Relaxed structures: Sn2S2SeTe

The S and Se atoms of Sn2S2SeTe were arranged in different patterns on the sites that they share. All patterns used one cell of 12 atoms with 6 of these sites, and the atoms and the lattice relaxed.

Sn2S2SeTe (P3m1), P3m1 order with 40% unlike pairs, relaxed in PBE+D3(BJ) (VASP):
{"group": "P3m1", "cell": {"a": 3.801, "c": 11.989}, "sites": [["S", "1b", "1/3", "2/3", 0.7376], ["S", "1c", "2/3", "1/3", 0.2526], ["Se", "1a", 0, 0, 0.5078], ["Sn", "1b", "1/3", "2/3", 0.3747], ["Sn", "1c", "2/3", "1/3", 0.858], ["Te", "1a", 0, 0, 0.0194]]}

Sn2S2SeTe (P3m1), P3m1 order with 30% unlike pairs, relaxed in PBE+D3(BJ) (VASP):
{"group": "P3m1", "cell": {"a": 3.799, "c": 24.066}, "sites": [["S", "1a", 0, 0, 0.3745], ["S", "1b", "1/3", "2/3", 0.7454], ["S", "1c", "2/3", "1/3", 0.1326], ["S", "1c", "2/3", "1/3", 0.6314], ["Se", "1a", 0, 0, 0.8725], ["Se", "1b", "1/3", "2/3", 0.2473], ["Sn", "1a", 0, 0, 0.0727], ["Sn", "1a", 0, 0, 0.5717], ["Sn", "1c", "2/3", "1/3", 0.3137], ["Sn", "1c", "2/3", "1/3", 0.8052], ["Te", "1b", "1/3", "2/3", 0.4911], ["Te", "1b", "1/3", "2/3", 0.9919]]}

Sn2S2SeTe (P3m1), P3m1 order with 20% unlike pairs, relaxed in PBE+D3(BJ) (VASP):
{"group": "P3m1", "cell": {"a": 3.797, "c": 24.19}, "sites": [["S", "1a", 0, 0, 0.3684], ["S", "1b", "1/3", "2/3", 0.2492], ["S", "1b", "1/3", "2/3", 0.7492], ["S", "1c", "2/3", "1/3", 0.135], ["Se", "1a", 0, 0, 0.8759], ["Se", "1c", "2/3", "1/3", 0.6323], ["Sn", "1a", 0, 0, 0.0756], ["Sn", "1a", 0, 0, 0.5661], ["Sn", "1c", "2/3", "1/3", 0.3083], ["Sn", "1c", "2/3", "1/3", 0.8091], ["Te", "1b", "1/3", "2/3", 0.4858], ["Te", "1b", "1/3", "2/3", 0.9951]]}

Sn2S2SeTe (P3m1), P3m1 order with 10% unlike pairs, relaxed in PBE+D3(BJ) (VASP):
{"group": "P3m1", "cell": {"a": 3.799, "c": 24.061}, "sites": [["S", "1a", 0, 0, 0.3703], ["S", "1b", "1/3", "2/3", 0.2505], ["S", "1c", "2/3", "1/3", 0.1359], ["S", "1c", "2/3", "1/3", 0.6283], ["Se", "1a", 0, 0, 0.8766], ["Se", "1b", "1/3", "2/3", 0.7422], ["Sn", "1a", 0, 0, 0.0762], ["Sn", "1a", 0, 0, 0.5682], ["Sn", "1c", "2/3", "1/3", 0.3099], ["Sn", "1c", "2/3", "1/3", 0.809], ["Te", "1b", "1/3", "2/3", 0.4877], ["Te", "1b", "1/3", "2/3", 0.9954]]}
